Relaxed structures: CaZrTa2O8

Biaxial strain was applied to CaZrTa2O8 in the (100) plane. Positive strain is tensile. Indices refer to the conventional cell of the ordered crystal (C2). The atoms and the rest of the lattice relaxed, so that the only stress is the imposed one.

CaZrTa2O8 (C2), -0.5% biaxial strain in the (100) plane, relaxed in PBEsol (VASP):
{"group": "C2", "cell": {"a": 6.818, "b": 10.677, "c": 4.969, "beta": 130.23}, "sites": [["Ca", "2a", 0, 0.3678, 0], ["O", "4c", 0.144, 0.7821, 0.8873], ["O", "4c", 0.1795, 0.2087, 0.4321], ["O", "4c", 0.2428, 0.0358, 0.9829], ["O", "4c", 0.247, 0.9732, 0.4675], ["Ta", "2a", 0, 0.8987, 0], ["Ta", "2b", 0, 0.1001, 0.5], ["Zr", "2b", 0, 0.6338, 0.5]]}

CaZrTa2O8 (C2), -1% biaxial strain in the (100) plane, relaxed in PBEsol (VASP):
{"group": "C2", "cell": {"a": 6.818, "b": 10.624, "c": 4.944, "beta": 130.0}, "sites": [["Ca", "2a", 0, 0.3678, 0], ["O", "4c", 0.1447, 0.7815, 0.8876], ["O", "4c", 0.1802, 0.2096, 0.4332], ["O", "4c", 0.2422, 0.0355, 0.9826], ["O", "4c", 0.2466, 0.9732, 0.4678], ["Ta", "2a", 0, 0.8985, 0], ["Ta", "2b", 0, 0.1005, 0.5], ["Zr", "2b", 0, 0.6337, 0.5]]}

CaZrTa2O8 (C2), -1.5% biaxial strain in the (100) plane, relaxed in PBEsol (VASP):
{"group": "C2", "cell": {"a": 6.818, "b": 10.57, "c": 4.919, "beta": 129.78}, "sites": [["Ca", "2a", 0, 0.3678, 0], ["O", "4c", 0.1454, 0.7808, 0.8881], ["O", "4c", 0.1811, 0.2104, 0.4344], ["O", "4c", 0.2416, 0.0353, 0.9823], ["O", "4c", 0.2462, 0.9732, 0.4681], ["Ta", "2a", 0, 0.8983, 0], ["Ta", "2b", 0, 0.101, 0.5], ["Zr", "2b", 0, 0.6335, 0.5]]}

CaZrTa2O8 (C2), -1.5% biaxial strain in the (100) plane, other dimensions held, relaxed in PBEsol (VASP):
{"group": "C2", "cell": {"a": 6.775, "b": 10.57, "c": 4.919, "beta": 130.04}, "sites": [["Ca", "2a", 0, 0.3681, 0], ["O", "4c", 0.1472, 0.7804, 0.8908], ["O", "4c", 0.181, 0.2109, 0.4339], ["O", "4c", 0.2428, 0.035, 0.9831], ["O", "4c", 0.247, 0.9735, 0.4689], ["Ta", "2a", 0, 0.8979, 0], ["Ta", "2b", 0, 0.1011, 0.5], ["Zr", "2b", 0, 0.6332, 0.5]]}
